Relaxed structures: Y2Zr2O7

One point defect at a time was put into Y2Zr2O7: Y vacancy; Zr vacancy. The perfect cell has 44 atoms. Its lattice was held, and the atoms relaxed.

Y2Zr2O7 (Fd-3m), relaxed in r2SCAN:
{"group": "Fd-3m", "origin": 2, "cell": {"a": 10.493}, "sites": [["O", "8b", 0.125, 0.125, 0.625], ["O", "48f", 0.0901, 0.375, 0.375], ["Y", "16d", 0, 0, 0.5], ["Zr", "16c", 0, 0, 0]]}

A neutral Y vacancy in Y2Zr2O7 (Fd-3m), 44-atom cell, spin-polarized, relaxed in r2SCAN:
{"group": "P2/m", "cell": {"a": 7.419, "b": 7.419, "c": 10.493, "beta": 90.0}, "sites": [["O", "2m", 0.2252, 0, 0.8637], ["O", "2m", 0.2253, 0, 0.1878], ["O", "2m", 0.2507, 0, 0.5853], ["O", "2n", 0.246, 0.5, 0.3523], ["O", "2n", 0.2495, 0.5, 0.9097], ["O", "2n", 0.2523, 0.5, 0.6274], ["O", "4o", 0.0279, 0.2193, 0.3768], ["O", "4o", 0.0391, 0.2888, 0.1245], ["O", "4o", 0.4597, 0.3033, 0.1345], ["O", "4o", 0.4665, 0.2163, 0.3759], ["Y", "1a", 0, 0, 0], ["Y", "1f", 0, 0.5, 0.5], ["Y", "1h", 0.5, 0.5, 0.5], ["Y", "4o", 0.2602, 0.2511, 0.7544], ["Zr", "1b", 0, 0.5, 0], ["Zr", "1c", 0, 0, 0.5], ["Zr", "1e", 0.5, 0.5, 0], ["Zr", "1g", 0.5, 0, 0.5], ["Zr", "4o", 0.2475, 0.2536, 0.2528]]}

A neutral Y vacancy in Y2Zr2O7 (Fd-3m), 44-atom cell, spin-polarized, relaxed in PBEsol:
{"group": "P2/m", "cell": {"a": 7.375, "b": 7.375, "c": 10.43, "beta": 90.0}, "sites": [["O", "2m", 0.224, 0, 0.8634], ["O", "2m", 0.2255, 0, 0.1876], ["O", "2m", 0.2507, 0, 0.5865], ["O", "2n", 0.2464, 0.5, 0.3536], ["O", "2n", 0.2492, 0.5, 0.9089], ["O", "2n", 0.2521, 0.5, 0.6276], ["O", "4o", 0.0271, 0.2206, 0.3769], ["O", "4o", 0.0381, 0.2879, 0.1245], ["O", "4o", 0.4609, 0.3025, 0.1346], ["O", "4o", 0.4678, 0.2175, 0.3762], ["Y", "1a", 0, 0, 0], ["Y", "1f", 0, 0.5, 0.5], ["Y", "1h", 0.5, 0.5, 0.5], ["Y", "4o", 0.2596, 0.2509, 0.7552], ["Zr", "1b", 0, 0.5, 0], ["Zr", "1c", 0, 0, 0.5], ["Zr", "1e", 0.5, 0.5, 0], ["Zr", "1g", 0.5, 0, 0.5], ["Zr", "4o", 0.248, 0.2533, 0.2523]]}

A neutral Zr vacancy in Y2Zr2O7 (Fd-3m), 44-atom cell, spin-polarized, relaxed in r2SCAN:
{"group": "P2/m", "cell": {"a": 7.419, "b": 7.419, "c": 10.493, "beta": 90.0}, "sites": [["O", "2m", 0.2305, 0, 0.1618], ["O", "2m", 0.2518, 0, 0.5861], ["O", "2m", 0.2609, 0, 0.8735], ["O", "2n", 0.2424, 0.5, 0.3357], ["O", "2n", 0.2525, 0.5, 0.6181], ["O", "2n", 0.2622, 0.5, 0.8884], ["O", "4o", 0.0082, 0.2658, 0.1276], ["O", "4o", 0.0314, 0.2156, 0.3741], ["O", "4o", 0.4511, 0.2824, 0.1206], ["O", "4o", 0.4554, 0.2151, 0.3745], ["Y", "1a", 0, 0, 0], ["Y", "1d", 0.5, 0, 0], ["Y", "1f", 0, 0.5, 0.5], ["Y", "1h", 0.5, 0.5, 0.5], ["Y", "4o", 0.2529, 0.2547, 0.7531], ["Zr", "1c", 0, 0, 0.5], ["Zr", "1e", 0.5, 0.5, 0], ["Zr", "1g", 0.5, 0, 0.5], ["Zr", "4o", 0.246, 0.2532, 0.2496]]}

A neutral Zr vacancy in Y2Zr2O7 (Fd-3m), 44-atom cell, spin-polarized, relaxed in PBEsol:
{"group": "P2/m", "cell": {"a": 7.375, "b": 7.375, "c": 10.43, "beta": 90.0}, "sites": [["O", "2m", 0.2443, 0, 0.1574], ["O", "2m", 0.251, 0, 0.5891], ["O", "2m", 0.2619, 0, 0.8732], ["O", "2n", 0.2415, 0.5, 0.3358], ["O", "2n", 0.2519, 0.5, 0.619], ["O", "2n", 0.2607, 0.5, 0.8884], ["O", "4o", 0.0096, 0.2634, 0.1273], ["O", "4o", 0.0302, 0.2166, 0.3745], ["O", "4o", 0.4534, 0.2151, 0.3748], ["O", "4o", 0.4565, 0.2848, 0.1222], ["Y", "1a", 0, 0, 0], ["Y", "1d", 0.5, 0, 0], ["Y", "1f", 0, 0.5, 0.5], ["Y", "1h", 0.5, 0.5, 0.5], ["Y", "4o", 0.2503, 0.2519, 0.7522], ["Zr", "1c", 0, 0, 0.5], ["Zr", "1e", 0.5, 0.5, 0], ["Zr", "1g", 0.5, 0, 0.5], ["Zr", "4o", 0.2422, 0.2537, 0.2462]]}
